Tetragonal InGa4As2Sb3 from first principles

The starting structure is that of GaSb (F-43m), with 1/5 of the Ga replaced by In and 2/5 of the Sb replaced by As in one ordered arrangement.

How was it computed?
We optimised the atoms and lattice with plane-wave PBEsol in VASP, keeping the symmetry. We then ran the hybrid HSE06 (VASP) and r2SCAN (VASP) on the result. For comparison we relaxed it with the machine-learned potential PET-OMAD-S+D3(BJ).

Computing times, on virtual CPUs of a shared server
Method | k-points | One run
PBEsol (VASP) | 5×5×5 | 3.4 min on 2 CPUs
r2SCAN (VASP) | 5×5×5 | 6.5 min on 4 CPUs
HSE06 (VASP) | 3×3×3 | 5.8 min on 16 CPUs
PET-OMAD-S+D3(BJ) | n/a | under 1 s on 1 CPU
One run is the wall time to compute the 10-atom cell from scratch, at fixed geometry with those k-points, plus any analysis of its bands, orbitals and charges, which differs between methods.

Where are the atoms?
The crystal is tetragonal (I-4m2). Its primitive cell in extended XYZ format, in Å:
10
Lattice="0 -4.2651 0 -4.2651 0 0 2.1326 -2.1326 -14.9988" pbc="T T T"
Ga 0 -4.265 -11.711
Ga -2.133 -2.133 -9.036
Ga 0 -4.265 -5.962
Ga -2.133 -2.133 -3.287
As 0 -2.133 -10.373
As 0 -2.133 -4.626
In 0 0 0
Sb -2.133 -4.265 -7.499
Sb -2.133 -4.265 -1.758
Sb -2.133 -4.265 -13.241

In has 4 Sb at 2.76 Å; Ga has 2 As at 2.52 and 2 Sb at 2.62 to 2.63 Å.

What does the calculation predict?
Property | Method and value
Band gap (eV) | PBEsol gives 0.00, HSE06 gives 0.57, r2SCAN gives 0.15
Formation energy (eV/atom) | PBEsol gives −0.132, PET-OMAD-S+D3(BJ) gives −0.094
Volume per atom (Å³) | PBEsol gives 27.29, PET-OMAD-S+D3(BJ) gives 26.29
Bulk modulus (GPa) | PBEsol gives 55, PET-OMAD-S+D3(BJ) gives 56
Highest TO phonon at Γ (cm⁻¹) | PBEsol gives 243, PET-OMAD-S+D3(BJ) gives 249

It has no band gap in PBEsol.

What is known of its stability?
At 0 K, PBEsol finds no imaginary vibration at the zone centre.